Crystal record: Ru3Rh (Imm2)

Ru3Rh was modelled from Ru (P63/mmc) by replacing 25% of the Ru by Rh in an ordered pattern.

Method
Structure relaxed by PBE in the program VASP. Relaxed separately: the machine-learned potential PET-OMat-S.

Computing times, on virtual CPUs of a shared server
Method | k-points | One run
PBE (VASP) | 15×15×15 | 3.5 min on 2 CPUs
LAK (VASP) | 15×15×15 | 5.2 min on 4 CPUs
PET-OMat-S | n/a | under 1 s on 1 CPU
One run is the wall time to compute the 4-atom cell from scratch, at fixed geometry with those k-points, plus any analysis of its bands, orbitals and charges, which differs between methods.

The plasma energy is the unscreened one, from the bands' slopes on the Fermi surface, which was sampled on a fine grid of its own, and not on the k-mesh. It is not the plasmon's energy, which is shifted by transitions between bands. Among metals that have been measured, Drude fits to optical data mostly come within 10% of such values for simple and noble metals. They are up to about 40% lower for transition metals and their compounds, and lower still for strongly correlated ones. The mean over directions is a root mean square. The product ρλ of resistivity and mean free path follows from the Fermi surface alone, which was sampled on a fine grid of its own, and not on the k-mesh. It assumes one mean free path λ for all electrons, and gives neither ρ nor λ by itself. The smaller it is, the less resistivity a thin film's or wire's surfaces add. As a guide to real films it is rough: among metals that have been measured, fits to resistivity against thickness match it for some, and are larger for most, at times tenfold. The mean over directions is a harmonic one.

Properties
Method | Formation energy (eV/atom) | Volume per atom (Å³) | Drude plasma energy (mean over directions), in eV | Resistivity times mean free path, ρλ (mean over directions), in 10⁻¹⁶ Ω m²
PBE | 0.011 | 13.81 | 7.41 | 5.21
PET-OMat-S | 0.014 | 13.83 | n/a | n/a

It has no band gap in PBE, and the states at the Fermi level are mainly Ru d and Rh d.

Stability
At 0 K, PET-OMat-S finds no imaginary vibration in a supercell of 64 atoms. Its PBE energy of mixing from Ru and Rh in the P63/mmc structure is +4 meV/atom.

Structure
The crystal is orthorhombic, Imm2 (No. 44), with a = 2.721 Å, b = 8.612 Å, c = 4.717 Å. Its sites are Rh 2b (1/2, 0, 0.168); Ru 2a (0, 0, 0.666), 4d (0, 0.252, 0.333).